Relaxed structures: ZnTe

Hydrostatic pressure was applied to ZnTe. The atoms and the lattice relaxed at each pressure.

ZnTe (P63mc), at 2 GPa, relaxed in PBEsol (Quantum ESPRESSO):
{"group": "P6_3mc", "cell": {"a": 4.227, "c": 6.965}, "sites": [["Te", "2b", "1/3", "2/3", 0.3741], ["Zn", "2b", "1/3", "2/3", 0.0009]]}

ZnTe (P63mc), at 4 GPa, relaxed in PBEsol (Quantum ESPRESSO):
{"group": "P6_3mc", "cell": {"a": 4.182, "c": 6.899}, "sites": [["Te", "2b", "1/3", "2/3", 0.3739], ["Zn", "2b", "1/3", "2/3", 0.0011]]}
